Relaxed structures: Ga2PAs

Films of Ga2PAs with (11-20) faces were cut to different thicknesses. Each has the bulk's composition, and bare surfaces. The in-plane lattice was held at the bulk's, and all atoms relaxed.

Ga2PAs (P3m1), relaxed in revPBE (GPAW):
{"group": "P3m1", "cell": {"a": 4.012, "c": 6.609}, "sites": [["As", "1c", "2/3", "1/3", 0.3745], ["Ga", "1a", 0, 0, 0.5082], ["Ga", "1c", "2/3", "1/3", 0.9937], ["P", "1a", 0, 0, 0.8755]]}

The (11-20) surface of Ga2PAs (P3m1), 3.9 Å film, relaxed in PBEsol (our DFT code):
8
Lattice="6.4477 0 0 0 6.7704 0 0 0 14.9546" pbc="T T F"
As 4.143 1.046 6.205
P 0.93 5.725 6.39
Ga 6.342 0.867 7.157
Ga 3.08 5.902 7.2
Ga 3.08 2.517 7.754
Ga 6.342 4.253 7.798
P 0.93 2.34 8.565
As 4.143 4.431 8.75

The (11-20) surface of Ga2PAs (P3m1), 3.9 Å film, relaxed in revPBE (GPAW):
8
Lattice="6.6088 0 0 0 6.9481 0 0 0 14.9546" pbc="T T F"
As 4.244 1.082 6.174
P 0.953 5.866 6.366
Ga 6.501 0.88 7.144
Ga 3.159 6.068 7.191
Ga 3.159 2.594 7.763
Ga 6.501 4.354 7.811
P 0.953 2.392 8.589
As 4.244 4.556 8.78

The (11-20) surface of Ga2PAs (P3m1), 5.9 Å film, relaxed in PBEsol (our DFT code):
12
Lattice="6.4477 0 0 0 6.7704 0 0 0 16.9092" pbc="T T F"
As 4.054 1.298 6.23
P 0.841 5.528 6.361
Ga 6.312 0.785 6.892
Ga 3.047 5.98 6.851
Ga 3.302 2.127 8.455
P 0.898 2.256 8.455
As 4.136 4.478 8.455
Ga 0.191 4.58 8.455
Ga 6.312 0.785 10.017
Ga 3.047 5.98 10.058
P 0.841 5.528 10.548
As 4.054 1.298 10.679

The (11-20) surface of Ga2PAs (P3m1), 5.9 Å film, relaxed in revPBE (GPAW):
12
Lattice="6.6088 0 0 0 6.9481 0 0 0 16.9092" pbc="T T F"
As 4.155 1.328 6.177
P 0.862 5.674 6.312
Ga 6.469 0.804 6.847
Ga 3.124 6.138 6.806
Ga 3.391 2.191 8.455
P 0.916 2.307 8.455
As 4.234 4.605 8.455
Ga 0.199 4.698 8.455
Ga 6.469 0.804 10.062
Ga 3.124 6.138 10.103
P 0.862 5.674 10.598
As 4.155 1.328 10.732

The (11-20) surface of Ga2PAs (P3m1), 7.8 Å film, relaxed in PBEsol (our DFT code):
16
Lattice="6.4477 0 0 0 6.7704 0 0 0 18.8637" pbc="T T F"
As 4.048 1.252 6.187
P 0.831 5.57 6.411
Ga 6.266 0.79 6.99
Ga 3.024 6.002 6.956
Ga 3.254 2.185 8.317
Ga 0.136 4.535 8.407
P 0.876 2.264 8.462
As 4.106 4.483 8.489
As 4.106 1.098 10.375
P 0.876 5.649 10.402
Ga 0.136 1.15 10.457
Ga 3.254 5.57 10.547
Ga 3.024 2.616 11.908
Ga 6.266 4.176 11.874
P 0.831 2.185 12.453
As 4.048 4.638 12.676

The (11-20) surface of Ga2PAs (P3m1), 7.8 Å film, relaxed in revPBE (GPAW):
16
Lattice="6.6088 0 0 0 6.9481 0 0 0 18.8637" pbc="T T F"
As 4.15 1.282 6.11
P 0.851 5.717 6.327
Ga 6.424 0.808 6.923
Ga 3.099 6.157 6.885
Ga 3.34 2.249 8.286
P 0.896 2.317 8.44
Ga 0.14 4.654 8.37
As 4.205 4.608 8.464
As 4.205 1.134 10.4
P 0.896 5.791 10.423
Ga 0.14 1.18 10.493
Ga 3.34 5.723 10.578
Ga 6.424 4.283 11.941
Ga 3.099 2.683 11.979
P 0.851 2.243 12.536
As 4.15 4.756 12.754
